Relaxed structures: NpCl3

In NpCl3, every Np atom was replaced by Sc, Y or Lu. Each began in the structure of NpCl3, and the atoms and the lattice relaxed within its symmetry.

NpCl3 (P63/m), spin-polarized, relaxed in PBEsol (VASP):
{"group": "P6_3/m", "cell": {"a": 7.284, "c": 4.194}, "sites": [["Cl", "6h", 0.085, 0.3879, 0.25], ["Np", "2d", "1/3", "2/3", 0.75]]}

NpCl3 (P63/m), spin-polarized, relaxed in r2SCAN (VASP):
{"group": "P6_3/m", "cell": {"a": 7.418, "c": 4.305}, "sites": [["Cl", "6h", 0.0858, 0.3896, 0.25], ["Np", "2d", "1/3", "2/3", 0.75]]}

ScCl3 (P63/m), unstable to distortion according to a learned potential, relaxed in PBEsol (VASP):
{"group": "P6_3/m", "cell": {"a": 8.706, "c": 3.32}, "sites": [["Cl", "6h", 0.1478, 0.4324, 0.25], ["Sc", "2d", "1/3", "2/3", 0.75]]}

YCl3 (P63/m), unstable to distortion according to a learned potential, relaxed in PBEsol (VASP):
{"group": "P6_3/m", "cell": {"a": 7.335, "c": 3.952}, "sites": [["Cl", "6h", 0.09, 0.3914, 0.25], ["Y", "2d", "1/3", "2/3", 0.75]]}

LuCl3 (P63/m), relaxed in PBEsol (VASP):
{"group": "P6_3/m", "cell": {"a": 7.755, "c": 3.642}, "sites": [["Cl", "6h", 0.108, 0.4034, 0.25], ["Lu", "2d", "1/3", "2/3", 0.75]]}

LuCl3 (P63/m), relaxed in r2SCAN (VASP):
{"group": "P6_3/m", "cell": {"a": 8.24, "c": 3.589}, "sites": [["Cl", "6h", 0.1229, 0.4144, 0.25], ["Lu", "2d", "1/3", "2/3", 0.75]]}

LuCl3 (P63/m), held on the lattice of NpCl3, relaxed in PBEsol (VASP):
{"group": "P6_3/m", "cell": {"a": 7.284, "c": 4.194}, "sites": [["Cl", "6h", 0.0883, 0.3995, 0.25], ["Lu", "2d", "1/3", "2/3", 0.75]]}
